Relaxed structures: BaCaMg

In BaCaMg, one Mg atom in 9 was replaced by Cu, Zn or Ag. All runs used one cell of 27 atoms, in which the atoms and the lattice relaxed.

BaCaMg (I4mm), relaxed in HSE06 (our DFT code):
{"group": "I4mm", "cell": {"a": 4.207, "c": 14.521}, "sites": [["Ba", "2a", 0, 0, 0.9982], ["Ca", "2a", 0, 0, 0.7143], ["Mg", "2a", 0, 0, 0.3364]]}

BaCaMg (I4mm), relaxed in rev-vdW-DF2 (CP2K):
{"group": "I4mm", "cell": {"a": 4.204, "c": 14.094}, "sites": [["Ba", "2a", 0, 0, 0.001], ["Ca", "2a", 0, 0, 0.7121], ["Mg", "2a", 0, 0, 0.3358]]}

Cu substituting for Mg in BaCaMg (I4mm), 1 in 9, relaxed in r2SCAN (our DFT code):
{"group": "I4mm", "cell": {"a": 12.412, "c": 14.479}, "sites": [["Ba", "2a", 0, 0, 0.6779], ["Ba", "8c", 0.1608, 0.1608, 0.1743], ["Ba", "8d", 0, 0.3289, 0.6637], ["Ca", "2a", 0, 0, 0.95], ["Ca", "8c", 0.1545, 0.1545, 0.4437], ["Ca", "8d", 0, 0.329, 0.9554], ["Cu", "2a", 0, 0, 0.3289], ["Mg", "8c", 0.1721, 0.1721, 0.8333], ["Mg", "8d", 0, 0.3463, 0.3304]]}

Cu substituting for Mg in BaCaMg (I4mm), 1 in 9, relaxed in PBEsol (our DFT code):
{"group": "I4mm", "cell": {"a": 12.197, "c": 14.045}, "sites": [["Ba", "2a", 0, 0, 0.676], ["Ba", "8c", 0.1604, 0.1604, 0.1734], ["Ba", "8d", 0, 0.3286, 0.6627], ["Ca", "2a", 0, 0, 0.952], ["Ca", "8c", 0.1544, 0.1544, 0.4458], ["Ca", "8d", 0, 0.3293, 0.9584], ["Cu", "2a", 0, 0, 0.3265], ["Mg", "8c", 0.1719, 0.1719, 0.832], ["Mg", "8d", 0, 0.3457, 0.3291]]}

Cu substituting for Mg in BaCaMg (I4mm), 1 in 9, relaxed in HSE06 (our DFT code):
{"group": "I4mm", "cell": {"a": 12.524, "c": 14.497}, "sites": [["Ba", "2a", 0, 0, 0.6768], ["Ba", "8c", 0.1623, 0.1623, 0.1732], ["Ba", "8d", 0, 0.3301, 0.6649], ["Ca", "2a", 0, 0, 0.9513], ["Ca", "8c", 0.1566, 0.1566, 0.4464], ["Ca", "8d", 0, 0.3296, 0.9551], ["Cu", "2a", 0, 0, 0.3293], ["Mg", "8c", 0.1714, 0.1714, 0.8319], ["Mg", "8d", 0, 0.3453, 0.3292]]}

Zn substituting for Mg in BaCaMg (I4mm), 1 in 9, relaxed in r2SCAN (our DFT code):
{"group": "I4mm", "cell": {"a": 12.435, "c": 14.502}, "sites": [["Ba", "2a", 0, 0, 0.6752], ["Ba", "8c", 0.1625, 0.1625, 0.1725], ["Ba", "8d", 0, 0.3302, 0.6653], ["Ca", "2a", 0, 0, 0.9504], ["Ca", "8c", 0.1576, 0.1576, 0.4456], ["Ca", "8d", 0, 0.3303, 0.9546], ["Mg", "8c", 0.1706, 0.1706, 0.8329], ["Mg", "8d", 0, 0.3424, 0.3308], ["Zn", "2a", 0, 0, 0.3272]]}

Zn substituting for Mg in BaCaMg (I4mm), 1 in 9, relaxed in PBEsol (our DFT code):
{"group": "I4mm", "cell": {"a": 12.231, "c": 14.057}, "sites": [["Ba", "2a", 0, 0, 0.6737], ["Ba", "8c", 0.1623, 0.1623, 0.1713], ["Ba", "8d", 0, 0.33, 0.6643], ["Ca", "2a", 0, 0, 0.9526], ["Ca", "8c", 0.1578, 0.1578, 0.4482], ["Ca", "8d", 0, 0.3306, 0.9572], ["Mg", "8c", 0.1704, 0.1704, 0.8316], ["Mg", "8d", 0, 0.3417, 0.3295], ["Zn", "2a", 0, 0, 0.3256]]}

Zn substituting for Mg in BaCaMg (I4mm), 1 in 9, relaxed in HSE06 (our DFT code):
{"group": "I4mm", "cell": {"a": 12.547, "c": 14.487}, "sites": [["Ba", "2a", 0, 0, 0.675], ["Ba", "8c", 0.1634, 0.1634, 0.1716], ["Ba", "8d", 0, 0.331, 0.6664], ["Ca", "2a", 0, 0, 0.9514], ["Ca", "8c", 0.1587, 0.1587, 0.4477], ["Ca", "8d", 0, 0.3313, 0.9545], ["Mg", "8c", 0.1702, 0.1702, 0.832], ["Mg", "8d", 0, 0.3405, 0.3298], ["Zn", "2a", 0, 0, 0.3257]]}

Ag substituting for Mg in BaCaMg (I4mm), 1 in 9, relaxed in r2SCAN (our DFT code):
{"group": "I4mm", "cell": {"a": 12.448, "c": 14.497}, "sites": [["Ag", "2a", 0, 0, 0.3297], ["Ba", "2a", 0, 0, 0.676], ["Ba", "8c", 0.1627, 0.1627, 0.1725], ["Ba", "8d", 0, 0.33, 0.6648], ["Ca", "2a", 0, 0, 0.9501], ["Ca", "8c", 0.1578, 0.1578, 0.4459], ["Ca", "8d", 0, 0.3297, 0.9546], ["Mg", "8c", 0.1709, 0.1709, 0.8328], ["Mg", "8d", 0, 0.3447, 0.3306]]}

Ag substituting for Mg in BaCaMg (I4mm), 1 in 9, relaxed in PBEsol (our DFT code):
{"group": "I4mm", "cell": {"a": 12.237, "c": 14.058}, "sites": [["Ag", "2a", 0, 0, 0.3282], ["Ba", "2a", 0, 0, 0.674], ["Ba", "8c", 0.1624, 0.1624, 0.1713], ["Ba", "8d", 0, 0.3299, 0.6639], ["Ca", "2a", 0, 0, 0.9521], ["Ca", "8c", 0.1576, 0.1576, 0.4482], ["Ca", "8d", 0, 0.3302, 0.9573], ["Mg", "8c", 0.1708, 0.1708, 0.8315], ["Mg", "8d", 0, 0.3437, 0.3293]]}

Ag substituting for Mg in BaCaMg (I4mm), 1 in 9, relaxed in HSE06 (our DFT code):
{"group": "I4mm", "cell": {"a": 12.556, "c": 14.504}, "sites": [["Ag", "2a", 0, 0, 0.3303], ["Ba", "2a", 0, 0, 0.6747], ["Ba", "8c", 0.1636, 0.1636, 0.1719], ["Ba", "8d", 0, 0.331, 0.6658], ["Ca", "2a", 0, 0, 0.951], ["Ca", "8c", 0.1594, 0.1594, 0.448], ["Ca", "8d", 0, 0.3302, 0.9545], ["Mg", "8c", 0.1703, 0.1703, 0.8314], ["Mg", "8d", 0, 0.3437, 0.3295]]}
